Computed properties of Ta4GeP3 (C2)

This crystal was modelled from TaAs (I41md) by replacing As by Ge, then replacing 75% of the Ge by P in an ordered pattern.

How was it computed?
The geometry is from r2SCAN (our DFT code, 500 eV cutoff) under symmetry constraints. Single-point runs followed with LDA (VASP). Values from PBEsol (our DFT code) and the machine-learned potential MACE-MPA-0 follow a separate relaxation.

Computing times, on virtual CPUs of a shared AMD EPYC server
Method | k-points | One run
r2SCAN (our DFT code) | 7×8×8 | 2.2 min on 1 CPU
PBEsol (our DFT code) | 7×8×8 | 83 s on 1 CPU
LDA (VASP) | 7×8×8 | not given
OFR2 (VASP) | 7×8×8 | not given
r2SCAN+SOC (our DFT code) | 7×8×8 | 2.5 min on 2 CPUs
MACE-MPA-0 | n/a | under 1 s on 1 CPU
One run is the wall time to compute the 8-atom cell from scratch, at fixed geometry with those k-points, plus any analysis of its bands, orbitals and charges, which differs between methods.

The formation energy's elemental references include orthorhombic P. The density of states is a broadened average over interpolated bands, and can be 20% or more from the value at the Fermi level itself.

Where are the atoms?
The crystal is monoclinic, C2 (No. 5), with a = 4.759 Å, b = 11.438 Å, c = 4.760 Å, β = 91.1°. Its sites are P 4c (0.247, 0.3328, 0.747), 2a (0, 0.5818, 0); Ge 2b (0, 0.0851, 1/2); Ta 4c (0.256, 0.2512, 0.243), 2b (0, 0.4979, 1/2), 2a (0, 0.9980, 0).

What does the calculation predict?
Property | Method and value
Formation energy (eV/atom) | r2SCAN gives −0.763, PBEsol gives −0.782, MACE-MPA-0 gives −0.660
Volume per atom (Å³) | r2SCAN gives 16.19, PBEsol gives 15.89, MACE-MPA-0 gives 16.10
Bulk modulus (GPa) | PBEsol gives 207, MACE-MPA-0 gives 184
Density of states within 0.4 eV of E_F (states/eV per atom) | r2SCAN gives 0.44, PBEsol gives 0.47, LDA gives 0.49
Shear modulus (GPa) | PBEsol gives 112, MACE-MPA-0 gives 109
Debye temperature from elasticity (K) | PBEsol gives 409, MACE-MPA-0 gives 404

It has no band gap in r2SCAN, and the states at the Fermi level are mainly Ta d.

What is known of its stability?
At 0 K, r2SCAN finds no imaginary vibration at the zone centre.